Relaxed structures: CaZn2GaAl

In CaZn2GaAl, one Zn atom in 10 was replaced by Mg, Cd or In. All runs used one cell of 25 atoms, in which the atoms and the lattice relaxed.

CaZn2GaAl (I-4m2), relaxed in PBEsol:
{"group": "I-4m2", "cell": {"a": 4.056, "c": 11.222}, "sites": [["Al", "2d", 0, 0.5, 0.75], ["Ca", "2a", 0, 0, 0], ["Ga", "2c", 0, 0.5, 0.25], ["Zn", "4e", 0, 0, 0.3917]]}

CaZn2GaAl (I-4m2), relaxed in HSE06:
{"group": "I-4m2", "cell": {"a": 4.097, "c": 11.534}, "sites": [["Al", "2d", 0, 0.5, 0.75], ["Ca", "2a", 0, 0, 0], ["Ga", "2c", 0, 0.5, 0.25], ["Zn", "4e", 0, 0, 0.392]]}

CaZn2GaAl (I-4m2), relaxed in HISS:
{"group": "I-4m2", "cell": {"a": 4.072, "c": 11.544}, "sites": [["Al", "2d", 0, 0.5, 0.75], ["Ca", "2a", 0, 0, 0], ["Ga", "2c", 0, 0.5, 0.25], ["Zn", "4e", 0, 0, 0.3922]]}

Mg substituting for Zn in CaZn2GaAl (I-4m2), 1 in 10, relaxed in r2SCAN:
25
Lattice="-6.1527 -2.053 -5.6962 -6.1527 -2.053 5.6962 -2.0512 6.1599 -5.6962" pbc="T T T"
Al -8.198 2.143 -8.626
Ga -6.153 4.107 -8.555
Zn -8.2 4.079 -6.926
Ca -10.291 2.1 -5.677
Ca -6.109 2.09 -5.655
Zn -12.281 0.002 -4.473
Zn -4.127 -0.002 -4.473
Zn -8.197 4.084 -4.463
Zn -4.109 4.129 -4.463
Zn -8.204 0 -4.348
Ga -4.154 2.051 -2.919
Ga -8.213 -2.061 -2.821
Al -10.273 0.012 -2.825
Al -6.135 -0.011 -2.825
Ga -8.194 2.062 -2.821
Al -6.153 4.107 -2.85
Zn -10.291 -2.054 -1.24
Zn -10.259 2.081 -1.23
Zn -6.116 2.054 -1.24
Mg -2.051 2.053 -1.229
Ca -8.204 0 0.005
Ca -4.146 -0.036 0.041
Ca -8.168 4.061 0.019
Al -8.209 -2.142 2.767
Ga -6.101 0.003 2.777

Mg substituting for Zn in CaZn2GaAl (I-4m2), 1 in 10, relaxed in PBEsol:
25
Lattice="-6.1108 -2.0373 -5.6803 -6.1108 -2.0373 5.6803 -2.0381 6.1154 -5.6803" pbc="T T T"
Al -8.141 2.112 -8.608
Ga -6.112 4.078 -8.532
Zn -8.143 4.039 -6.904
Ca -10.224 2.088 -5.657
Ca -6.065 2.078 -5.635
Zn -12.193 0.005 -4.472
Zn -4.103 -0.002 -4.472
Zn -8.14 4.049 -4.461
Zn -4.083 4.106 -4.461
Zn -8.148 0.001 -4.329
Ga -4.112 2.04 -2.919
Ga -8.16 -2.049 -2.805
Al -10.209 0.017 -2.812
Al -6.088 -0.014 -2.812
Ga -8.136 2.052 -2.805
Al -6.112 4.078 -2.843
Zn -10.233 -2.038 -1.234
Zn -6.064 2.04 -1.234
Mg -2.037 2.039 -1.2
Zn -10.192 2.079 -1.223
Ca -8.148 0.001 -0.008
Ca -4.12 -0.038 0.046
Ca -8.11 4.03 0.024
Al -8.155 -2.11 2.753
Ga -6.073 0 2.761

Mg substituting for Zn in CaZn2GaAl (I-4m2), 1 in 10, relaxed in HSE06:
25
Lattice="-6.1746 -2.0585 -5.8227 -6.1746 -2.0585 5.8227 -2.0601 6.181 -5.8227" pbc="T T T"
Al -8.228 2.142 -8.814
Ga -6.176 4.122 -8.746
Zn -8.227 4.09 -7.072
Ca -10.324 2.109 -5.798
Ca -6.132 2.094 -5.777
Zn -12.322 0.007 -4.582
Zn -4.145 -0.002 -4.582
Zn -8.227 4.097 -4.571
Zn -4.125 4.147 -4.571
Zn -8.234 0.002 -4.468
Ga -4.165 2.058 -2.984
Ga -8.243 -2.065 -2.882
Al -10.308 0.016 -2.887
Al -6.159 -0.011 -2.887
Ga -8.224 2.069 -2.882
Al -6.176 4.122 -2.913
Zn -10.332 -2.058 -1.259
Zn -6.135 2.063 -1.259
Mg -2.059 2.061 -1.258
Zn -10.3 2.096 -1.249
Ca -8.234 0.002 0.005
Ca -4.16 -0.031 0.045
Ca -8.203 4.077 0.024
Al -8.239 -2.138 2.832
Ga -6.127 0.005 2.839

Mg substituting for Zn in CaZn2GaAl (I-4m2), 1 in 10, relaxed in HISS:
25
Lattice="-6.14 -2.0453 -5.8293 -6.14 -2.0453 5.8293 -2.0488 6.1422 -5.8293" pbc="T T T"
Al -8.181 2.132 -8.827
Ga -6.142 4.096 -8.756
Zn -8.18 4.061 -7.077
Ca -10.267 2.097 -5.805
Ca -6.097 2.081 -5.78
Zn -12.252 0.008 -4.59
Zn -4.123 -0.003 -4.59
Zn -8.182 4.07 -4.577
Zn -4.101 4.123 -4.577
Zn -8.187 0.003 -4.473
Ga -4.144 2.044 -2.99
Ga -8.198 -2.051 -2.883
Al -10.25 0.018 -2.89
Al -6.125 -0.013 -2.89
Ga -8.177 2.056 -2.883
Al -6.142 4.096 -2.918
Zn -10.277 -2.046 -1.26
Mg -2.047 2.048 -1.257
Zn -6.098 2.051 -1.26
Zn -10.244 2.087 -1.248
Ca -8.187 0.003 0.006
Ca -4.138 -0.03 0.049
Ca -8.157 4.05 0.024
Al -8.194 -2.127 2.832
Ga -6.091 0.006 2.839

Cd substituting for Zn in CaZn2GaAl (I-4m2), 1 in 10, relaxed in r2SCAN:
25
Lattice="-6.1553 -2.0496 -5.6847 -6.1553 -2.0496 5.6847 -2.0523 6.1505 -5.6847" pbc="T T T"
Al -8.205 2.131 -8.591
Ga -6.156 4.101 -8.526
Zn -8.201 4.098 -6.912
Ca -10.274 2.076 -5.674
Ca -6.13 2.065 -5.66
Zn -12.298 0.013 -4.461
Zn -4.116 -0.011 -4.461
Zn -8.2 4.083 -4.454
Zn -4.112 4.119 -4.454
Zn -8.207 0.001 -4.332
Ga -4.181 2.05 -2.922
Ga -8.207 -2.067 -2.815
Al -10.283 0.005 -2.821
Al -6.131 -0.004 -2.821
Ga -8.207 2.068 -2.815
Al -6.156 4.101 -2.842
Zn -10.268 -2.054 -1.235
Zn -10.266 2.054 -1.227
Zn -6.147 2.055 -1.235
Cd -2.052 2.05 -1.23
Ca -8.207 0.001 0.008
Ca -4.129 -0.014 0.025
Ca -8.193 4.075 0.011
Al -8.21 -2.13 2.778
Ga -6.078 0.001 2.763

Cd substituting for Zn in CaZn2GaAl (I-4m2), 1 in 10, relaxed in PBEsol:
25
Lattice="-6.1123 -2.0369 -5.665 -6.1123 -2.0369 5.665 -2.0385 6.114 -5.665" pbc="T T T"
Al -8.147 2.109 -8.563
Ga -6.113 4.077 -8.498
Zn -8.144 4.068 -6.883
Ca -10.204 2.065 -5.651
Ca -6.087 2.054 -5.639
Zn -12.209 0.014 -4.452
Zn -4.091 -0.012 -4.452
Zn -8.141 4.055 -4.447
Zn -4.085 4.098 -4.447
Zn -8.15 0.001 -4.324
Ga -4.143 2.04 -2.915
Ga -8.153 -2.053 -2.803
Al -10.211 0.008 -2.807
Al -6.089 -0.005 -2.807
Ga -8.148 2.056 -2.803
Al -6.113 4.077 -2.831
Zn -10.201 -2.041 -1.225
Zn -10.195 2.048 -1.218
Zn -6.099 2.043 -1.225
Cd -2.038 2.038 -1.216
Ca -8.15 0.001 0.005
Ca -4.101 -0.015 0.026
Ca -8.135 4.051 0.014
Ga -6.045 0 2.75
Al -8.153 -2.106 2.767

Cd substituting for Zn in CaZn2GaAl (I-4m2), 1 in 10, relaxed in HSE06:
25
Lattice="-6.1696 -2.0568 -5.8194 -6.1696 -2.0568 5.8194 -2.0585 6.1762 -5.8194" pbc="T T T"
Al -8.225 2.136 -8.792
Ga -6.171 4.119 -8.729
Zn -8.221 4.113 -7.066
Ca -10.297 2.088 -5.803
Ca -6.144 2.073 -5.792
Zn -12.324 0.017 -4.574
Zn -4.13 -0.012 -4.574
Zn -8.219 4.098 -4.569
Zn -4.124 4.139 -4.569
Zn -8.227 0.002 -4.464
Ga -4.187 2.06 -2.991
Ga -8.228 -2.071 -2.884
Al -10.303 0.008 -2.885
Al -6.151 -0.003 -2.885
Ga -8.226 2.075 -2.884
Al -6.171 4.119 -2.907
Zn -10.295 -2.06 -1.253
Zn -6.159 2.065 -1.253
Cd -2.057 2.059 -1.258
Zn -10.292 2.068 -1.247
Ca -8.227 0.002 0.012
Ca -4.14 -0.012 0.027
Ca -8.215 4.093 0.016
Al -8.229 -2.131 2.847
Ga -6.097 0.002 2.828

Cd substituting for Zn in CaZn2GaAl (I-4m2), 1 in 10, relaxed in HISS:
25
Lattice="-6.1324 -2.0444 -5.824 -6.1324 -2.0444 5.824 -2.046 6.1387 -5.824" pbc="T T T"
Al -8.175 2.124 -8.8
Ga -6.134 4.094 -8.736
Zn -8.171 4.087 -7.069
Ca -10.236 2.077 -5.807
Ca -6.106 2.061 -5.795
Zn -12.249 0.016 -4.58
Zn -4.106 -0.012 -4.58
Zn -8.17 4.074 -4.574
Zn -4.099 4.114 -4.574
Zn -8.177 0.002 -4.472
Ga -4.163 2.046 -2.994
Ga -8.179 -2.056 -2.887
Al -10.24 0.008 -2.888
Al -6.115 -0.003 -2.888
Ga -8.176 2.061 -2.887
Al -6.134 4.094 -2.909
Zn -10.234 -2.048 -1.252
Cd -2.045 2.047 -1.259
Zn -6.121 2.052 -1.252
Zn -10.229 2.056 -1.245
Ca -8.177 0.002 0.014
Ca -4.116 -0.013 0.029
Ca -8.164 4.066 0.017
Al -8.179 -2.12 2.848
Ga -6.06 0.002 2.83

In substituting for Zn in CaZn2GaAl (I-4m2), 1 in 10, relaxed in r2SCAN:
25
Lattice="-6.1376 -2.0479 -5.73 -6.1376 -2.0479 5.73 -2.0463 6.145 -5.73" pbc="T T T"
Al -8.178 2.158 -8.677
Ga -6.138 4.097 -8.588
Ca -10.262 2.089 -5.718
Ca -6.098 2.081 -5.696
Zn -12.251 0.019 -4.505
Zn -4.116 -0.018 -4.505
Zn -8.173 4.065 -4.497
Zn -4.103 4.13 -4.497
Zn -8.184 0.001 -4.36
Ga -4.188 2.05 -2.971
Al -6.138 4.097 -2.854
Ga -8.186 -2.065 -2.832
Al -10.254 0.009 -2.835
Al -6.113 -0.008 -2.835
Ga -8.181 2.066 -2.832
Zn -10.239 -2.047 -1.237
Zn -6.132 -2.045 -1.225
Zn -10.235 2.046 -1.225
Zn -6.128 2.048 -1.237
In -2.046 2.048 -1.245
Ca -8.184 0.001 0.021
Ca -4.131 -0.032 0.034
Ca -8.152 4.057 0.012
Al -8.189 -2.157 2.783
Ga -6.041 -0.001 2.759

In substituting for Zn in CaZn2GaAl (I-4m2), 1 in 10, relaxed in PBEsol:
25
Lattice="-6.096 -2.0367 -5.7038 -6.096 -2.0367 5.7038 -2.0323 6.1109 -5.7038" pbc="T T T"
Al -8.122 2.138 -8.641
Ga -6.096 4.074 -8.548
Zn -8.124 4.071 -6.918
Ca -10.193 2.078 -5.69
Ca -6.057 2.07 -5.671
Zn -12.163 0.021 -4.491
Zn -4.093 -0.021 -4.491
Zn -8.115 4.037 -4.482
Zn -4.078 4.111 -4.482
Zn -8.128 0 -4.345
Ga -4.154 2.039 -2.963
Ga -8.134 -2.052 -2.817
Al -10.183 0.011 -2.818
Al -6.073 -0.01 -2.818
Ga -8.122 2.053 -2.817
Al -6.096 4.074 -2.838
Zn -10.176 -2.036 -1.226
Zn -10.164 2.041 -1.214
Zn -6.08 2.036 -1.226
In -2.032 2.037 -1.229
Ca -8.128 0 0.021
Ca -4.103 -0.033 0.033
Ca -8.096 4.033 0.014
Ga -6.006 -0.002 2.741
Al -8.135 -2.137 2.766

In substituting for Zn in CaZn2GaAl (I-4m2), 1 in 10, relaxed in HSE06:
25
Lattice="-6.1359 -2.0483 -5.8882 -6.1359 -2.0483 5.8882 -2.0451 6.1442 -5.8882" pbc="T T T"
Al -8.177 2.149 -8.914
Ga -6.136 4.096 -8.819
Ca -10.259 2.089 -5.868
Ca -6.096 2.081 -5.852
Zn -12.245 0.017 -4.64
Zn -4.117 -0.018 -4.64
Zn -8.17 4.062 -4.636
Zn -4.101 4.13 -4.636
Zn -8.181 0 -4.516
Ga -4.185 2.051 -3.045
Ga -8.188 -2.066 -2.915
Al -10.247 0.007 -2.916
Al -6.115 -0.008 -2.916
Ga -8.174 2.066 -2.915
Al -6.136 4.096 -2.93
Zn -10.238 -2.046 -1.254
Zn -6.124 2.045 -1.254
In -2.045 2.048 -1.284
Zn -6.135 -2.048 -1.248
Zn -10.227 2.047 -1.248
Ca -8.181 0 0.022
Ca -4.131 -0.033 0.037
Ca -8.149 4.055 0.02
Ga -6.041 -0.003 2.843
Al -8.185 -2.15 2.862

In substituting for Zn in CaZn2GaAl (I-4m2), 1 in 10, relaxed in HISS:
25
Lattice="-6.1082 -2.0401 -5.8727 -6.1082 -2.0401 5.8727 -2.0358 6.1194 -5.8727" pbc="T T T"
Al -8.142 2.143 -8.887
Ga -6.108 4.079 -8.797
Ca -10.213 2.081 -5.851
Ca -6.068 2.073 -5.837
Zn -12.191 0.014 -4.624
Zn -4.097 -0.015 -4.624
Zn -8.134 4.05 -4.624
Zn -4.082 4.109 -4.624
Zn -8.144 0 -4.508
Ga -4.168 2.043 -3.032
Ga -8.151 -2.058 -2.913
Al -10.2 0.005 -2.91
Al -6.089 -0.006 -2.91
Ga -8.138 2.057 -2.913
Al -6.108 4.079 -2.922
In -2.036 2.04 -1.284
Zn -10.189 -2.038 -1.25
Zn -6.108 -2.036 -1.247
Zn -10.18 2.036 -1.247
Zn -6.1 2.038 -1.25
Ca -8.144 0 0.022
Ca -4.112 -0.033 0.036
Ca -8.112 4.038 0.022
Ga -6.012 -0.003 2.841
Al -8.147 -2.144 2.858
